Monoclinic PdPbS4 from first principles

This crystal was modelled from PdSnSe4 (P-1) by replacing Se by S, then replacing Sn by Pb.

Method
Structure relaxed by r2SCAN+D3(BJ) in our DFT code. Also run on that structure: the hybrid HSE06+D3(BJ) (VASP) and TASK (VASP). Relaxed separately: rVV10 (our DFT code).

Computing times, on virtual CPUs of a shared AMD EPYC server
Method | k-points | One run
r2SCAN+D3(BJ) (our DFT code) | 10×10×6 | 84 s on 1 CPU
r2SCAN+D3(BJ) (VASP) | 10×10×6 | not given
rVV10 (our DFT code) | 10×10×6 | 58 s on 1 CPU
r2SCAN+rVV10 (our DFT code) | 10×10×6 | 72 s on 1 CPU
TASK (VASP) | 10×10×6 | not given
HSE06+D3(BJ) (VASP) | 5×5×3 | not given
One run is the wall time to compute the 6-atom cell from scratch, at fixed geometry with those k-points, plus any analysis of its bands, orbitals and charges, which differs between methods.

Spin-orbit coupling is left out of the properties listed below, though the crystal holds Pb. The formation energy's elemental references include the S8 molecule. TASK is a meta-GGA for band gaps, whose exchange depends strongly on the kinetic energy density, with LDA correlation. The density of states is a broadened average over interpolated bands, and can be 20% or more from the value at the Fermi level itself.

Structure
The crystal is monoclinic (C2/m). Its primitive cell in extended XYZ format, in Å:
6
Lattice="3.6828 -0.0609 -0.0106 -1.7511 5.5134 -0.1151 -0.0009 -1.1453 6.2604" pbc="T T T"
S 1.907 3.233 3.994
S 0.024 1.074 2.141
S 1.862 0.263 5.642
S 0.068 4.044 0.493
Pd 0 0 0
Pb 1.841 -0.603 3.125

Properties
Band gap (eV): r2SCAN+D3(BJ) gives 0.20, HSE06+D3(BJ) gives 0.39, rVV10 gives 0.00, TASK gives 0.33
Formation energy (eV/atom): r2SCAN+D3(BJ) gives −0.255, rVV10 gives −0.221
Volume per atom (Å³): r2SCAN+D3(BJ) gives 20.99, rVV10 gives 21.87
Bulk modulus (GPa): rVV10 gives 48
Density of states at E_F (states/eV per atom): rVV10 gives 0.08
Shear modulus (GPa): rVV10 gives 19
Highest phonon at Γ (cm⁻¹): r2SCAN+D3(BJ) gives 324, rVV10 gives 294

Local-orbital LDA in the program SIESTA disagrees on the formation energy, giving −0.400 eV/atom.

Stability
At 0 K, r2SCAN+D3(BJ) finds no imaginary vibration at the zone centre.